Relaxed structures: Al3B5N8

In Al3B5N8, every Al atom was replaced by Sc, In or Sb. Each began in the structure of Al3B5N8, and the atoms and the lattice relaxed within its symmetry.

Al3B5N8 (P3m1), unstable to distortion according to a learned potential, relaxed in PBE+D3(BJ) (VASP):
{"group": "P3m1", "cell": {"a": 2.626, "c": 26.597}, "sites": [["Al", "1a", 0, 0, 0.1956], ["Al", "1a", 0, 0, 0.29], ["Al", "1a", 0, 0, 0.6687], ["B", "1a", 0, 0, 0.0578], ["B", "1a", 0, 0, 0.4379], ["B", "1a", 0, 0, 0.553], ["B", "1a", 0, 0, 0.8064], ["B", "1a", 0, 0, 0.9318], ["N", "1b", "1/3", "2/3", 0.2387], ["N", "1b", "1/3", "2/3", 0.4399], ["N", "1b", "1/3", "2/3", 0.6957], ["N", "1b", "1/3", "2/3", 0.9321], ["N", "1c", "2/3", "1/3", 0.0579], ["N", "1c", "2/3", "1/3", 0.3329], ["N", "1c", "2/3", "1/3", 0.5547], ["N", "1c", "2/3", "1/3", 0.8069]]}

Sb3B5N8 (P3m1), unstable to distortion according to a learned potential, relaxed in PBE+D3(BJ) (VASP):
{"group": "P3m1", "cell": {"a": 2.754, "c": 28.537}, "sites": [["B", "1a", 0, 0, 0.0549], ["B", "1a", 0, 0, 0.4314], ["B", "1a", 0, 0, 0.5478], ["B", "1a", 0, 0, 0.8216], ["B", "1a", 0, 0, 0.9385], ["N", "1b", "1/3", "2/3", 0.2354], ["N", "1b", "1/3", "2/3", 0.432], ["N", "1b", "1/3", "2/3", 0.7177], ["N", "1b", "1/3", "2/3", 0.9391], ["N", "1c", "2/3", "1/3", 0.055], ["N", "1c", "2/3", "1/3", 0.3274], ["N", "1c", "2/3", "1/3", 0.5483], ["N", "1c", "2/3", "1/3", 0.8222], ["Sb", "1a", 0, 0, 0.169], ["Sb", "1a", 0, 0, 0.2856], ["Sb", "1a", 0, 0, 0.6742]]}

Sb3B5N8 (P3m1), held on the lattice of Al3B5N8, relaxed in PBE+D3(BJ) (VASP):
{"group": "P3m1", "cell": {"a": 2.626, "c": 26.6}, "sites": [["B", "1a", 0, 0, 0.0479], ["B", "1a", 0, 0, 0.4359], ["B", "1a", 0, 0, 0.5485], ["B", "1a", 0, 0, 0.8225], ["B", "1a", 0, 0, 0.9354], ["N", "1b", "1/3", "2/3", 0.233], ["N", "1b", "1/3", "2/3", 0.4367], ["N", "1b", "1/3", "2/3", 0.7228], ["N", "1b", "1/3", "2/3", 0.9363], ["N", "1c", "2/3", "1/3", 0.0481], ["N", "1c", "2/3", "1/3", 0.3356], ["N", "1c", "2/3", "1/3", 0.5491], ["N", "1c", "2/3", "1/3", 0.8235], ["Sb", "1a", 0, 0, 0.163], ["Sb", "1a", 0, 0, 0.2883], ["Sb", "1a", 0, 0, 0.6734]]}
